Relaxed structures: CdAlSbTe

In CdAlSbTe, a fraction x of the Al atoms was replaced by Ga. Every composition used one cell of 12 atoms with 3 of these sites, and the atoms and the lattice relaxed.

CdAlSbTe (Cm), relaxed in HSE06:
{"group": "Cm", "cell": {"a": 7.728, "b": 4.462, "c": 7.854, "beta": 109.15}, "sites": [["Al", "2a", 0.4949, 0, 0.4848], ["Cd", "2a", 0, 0, 0], ["Sb", "2a", 0.1254, 0, 0.3761], ["Te", "2a", 0.1142, 0.5, 0.8426]]}

CdAlSbTe (Cm), relaxed in PBEsol:
{"group": "Cm", "cell": {"a": 7.688, "b": 4.438, "c": 7.79, "beta": 109.22}, "sites": [["Al", "2a", 0.0053, 0.5, 0.5156], ["Cd", "2a", 0.0002, 0, 0.0007], ["Sb", "2a", 0.3751, 0.5, 0.6251], ["Te", "2a", 0.385, 0, 0.1551]]}

CdAlSbTe (Cm), relaxed in r2SCAN:
{"group": "Cm", "cell": {"a": 7.728, "b": 4.462, "c": 7.858, "beta": 109.14}, "sites": [["Al", "2a", 0.4948, 0, 0.4845], ["Cd", "2a", 0.0002, 0, 0.0006], ["Sb", "2a", 0.1252, 0, 0.3757], ["Te", "2a", 0.1142, 0.5, 0.8427]]}

Cd3Al2GaSb3Te3 (Cm), relaxed in PBEsol:
{"group": "Cm", "cell": {"a": 7.675, "b": 13.293, "c": 7.798, "beta": 109.17}, "sites": [["Al", "4b", 0.0045, 0.1667, 0.5132], ["Cd", "2a", 0.0022, 0, 0.0007], ["Cd", "4b", 0.4991, 0.1657, 0.0006], ["Ga", "2a", 0.0068, 0.5, 0.5203], ["Sb", "2a", 0.3749, 0.5, 0.6254], ["Sb", "4b", 0.3753, 0.1665, 0.6253], ["Te", "2a", 0.3859, 0, 0.1576], ["Te", "4b", 0.3844, 0.3333, 0.1536]]}

Cd3Al2GaSb3Te3 (Cm), relaxed in r2SCAN:
{"group": "Cm", "cell": {"a": 7.718, "b": 13.368, "c": 7.866, "beta": 109.1}, "sites": [["Al", "4b", 0.0044, 0.1667, 0.513], ["Cd", "2a", 0.0018, 0, 0.9994], ["Cd", "4b", 0.4987, 0.1656, 0.9994], ["Ga", "2a", 0.0068, 0.5, 0.5204], ["Sb", "2a", 0.3749, 0.5, 0.6246], ["Sb", "4b", 0.3749, 0.1667, 0.6246], ["Te", "2a", 0.3864, 0, 0.1593], ["Te", "4b", 0.3852, 0.3333, 0.1559]]}

Cd3AlGa2Sb3Te3 (Cm), relaxed in PBEsol:
{"group": "Cm", "cell": {"a": 7.663, "b": 13.271, "c": 7.805, "beta": 109.13}, "sites": [["Al", "2a", 0.1631, 0, 0.4895], ["Cd", "2a", 0.1687, 0.5, 0.9995], ["Cd", "4b", 0.1654, 0.1678, 0.9993], ["Ga", "4b", 0.1606, 0.3333, 0.4819], ["Sb", "2a", 0.2913, 0.5, 0.3746], ["Sb", "4b", 0.2915, 0.1668, 0.3745], ["Te", "2a", 0.2829, 0, 0.8481], ["Te", "4b", 0.2812, 0.3333, 0.8437]]}

Cd3AlGa2Sb3Te3 (Cm), relaxed in r2SCAN:
{"group": "Cm", "cell": {"a": 7.707, "b": 13.348, "c": 7.873, "beta": 109.06}, "sites": [["Al", "2a", 0.1702, 0, 0.5102], ["Cd", "2a", 0.1643, 0.5, 0.9994], ["Cd", "4b", 0.1675, 0.1678, 0.9995], ["Ga", "4b", 0.1728, 0.3333, 0.5182], ["Sb", "2a", 0.0415, 0.5, 0.6247], ["Sb", "4b", 0.0417, 0.1667, 0.6248], ["Te", "2a", 0.0513, 0, 0.1542], ["Te", "4b", 0.0527, 0.3334, 0.158]]}

CdGaSbTe (Cm), relaxed in HSE06:
{"group": "Cm", "cell": {"a": 7.707, "b": 4.45, "c": 7.879, "beta": 109.05}, "sites": [["Cd", "2a", 0.4999, 0.5, 0.9996], ["Ga", "2a", 0.4948, 0, 0.4846], ["Sb", "2a", 0.1251, 0, 0.3754], ["Te", "2a", 0.1147, 0.5, 0.8439]]}

CdGaSbTe (Cm), relaxed in PBEsol:
{"group": "Cm", "cell": {"a": 7.658, "b": 4.419, "c": 7.813, "beta": 109.11}, "sites": [["Cd", "2a", 0.4999, 0.5, 0.9995], ["Ga", "2a", 0.4947, 0, 0.4843], ["Sb", "2a", 0.1248, 0, 0.3745], ["Te", "2a", 0.1152, 0.5, 0.8453]]}

CdGaSbTe (Cm), relaxed in r2SCAN:
{"group": "Cm", "cell": {"a": 7.696, "b": 4.443, "c": 7.879, "beta": 109.02}, "sites": [["Cd", "2a", 0.0001, 0, 0.0004], ["Ga", "2a", 0.4948, 0, 0.4845], ["Sb", "2a", 0.1251, 0, 0.3752], ["Te", "2a", 0.1145, 0.5, 0.8435]]}
